Computed properties of Hf4IrRh3As4 (P-43m)

This crystal was modelled from HfRhAs (F-43m) by replacing 25% of the Rh by Ir in an ordered pattern.

VASP relaxed the cell in r2SCAN, with PBE PAW potentials (As, Rh_pv, Hf_pv, Ir), a 450 eV cutoff, Gaussian smearing of 0.02 eV. That geometry also served for the hybrid HSE06 (VASP). A copy was also relaxed with PBEsol (VASP) and the machine-learned potential PET-OMat-S+D3(BJ).

Computing times, on virtual CPUs of a shared Intel Xeon server
Method | k-points | One run
r2SCAN (VASP) | 4×4×4 | not given
r2SCAN (GPAW) | 4×4×4 | 5.8 min on 2 CPUs
PBEsol (VASP) | 4×4×4 | not given
LAK (VASP) | 4×4×4 | not given
HSE06 (VASP) | 2×2×2 | not given
PET-OMat-S+D3(BJ) | n/a | under 1 s on 1 CPU
One run is the wall time to compute the 12-atom cell from scratch, at fixed geometry with those k-points, plus any analysis of its bands, orbitals and charges, which differs between methods.

Spin-orbit coupling is left out of the properties listed below, though the crystal holds Ir.

Property | r2SCAN | HSE06 | PBEsol | PET-OMat-S+D3(BJ)
Band gap (eV) | 0.49 | 0.91 | 0.26 | n/a
Formation energy (eV/atom) | −1.077 | n/a | −0.960 | −0.929
Volume per atom (Å³) | 18.45 | n/a | 18.18 | 18.27
Bulk modulus (GPa) | 170 | n/a | 171 | 166
Harmonic-mean electron mass (m_e) | 0.136 | n/a | n/a | n/a
Harmonic-mean hole mass (m_e) | 0.22 | n/a | n/a | n/a
Shear modulus (GPa) | 63 | n/a | 62 | 60
Debye temperature from elasticity (K) | 298 | n/a | 294 | 290

In r2SCAN the gap is direct in this ordered cell; the valence edge is mainly Hf d; the conduction edge is mainly As s and Hf s.

At 0 K, PBEsol finds no imaginary vibration at the zone centre.

{"space_group": "P-43m (No. 215)", "abc_angstrom": [6.05, 6.05, 6.05], "angles": [90, 90, 90], "sites": [["As", "4e", 0.2496, 0.2496, 0.7504], ["Ir", "1b", 0.5, 0.5, 0.5], ["Rh", "3d", 0, 0, 0.5], ["Hf", "4e", 0.2486, 0.2486, 0.2486]]}